Relaxed structures: CdTe

Shear strain was applied to CdTe between [0001] and [1-100]. The strain is the decrease of the right angle between them, in hundredths of a radian. Only the atoms relaxed in the strained cells.

CdTe (P63mc), +0.75% shear strain between [0001] and [1-100], relaxed in PBE (GPAW):
{"group": "Cm", "cell": {"a": 8.069, "b": 4.658, "c": 7.639, "beta": 90.43}, "sites": [["Cd", "2a", 0.167, 0.5, 0.0013], ["Cd", "2a", 0.3337, 0, 0.5013], ["Te", "2a", 0.1663, 0.5, 0.3757], ["Te", "2a", 0.333, 0, 0.8757]]}

CdTe (P63mc), +1.5% shear strain between [0001] and [1-100], relaxed in PBE (GPAW):
{"group": "Cm", "cell": {"a": 8.069, "b": 4.658, "c": 7.64, "beta": 90.86}, "sites": [["Cd", "2a", 0.1673, 0.5, 0.0013], ["Cd", "2a", 0.3341, 0, 0.5013], ["Te", "2a", 0.166, 0.5, 0.3757], ["Te", "2a", 0.3326, 0, 0.8757]]}

CdTe (P63mc), +2.25% shear strain between [0001] and [1-100], relaxed in PBE (GPAW):
{"group": "Cm", "cell": {"a": 8.069, "b": 4.658, "c": 7.64, "beta": 91.29}, "sites": [["Cd", "2a", 0.1676, 0.5, 0.0013], ["Cd", "2a", 0.3345, 0, 0.5013], ["Te", "2a", 0.1657, 0.5, 0.3757], ["Te", "2a", 0.3322, 0, 0.8757]]}
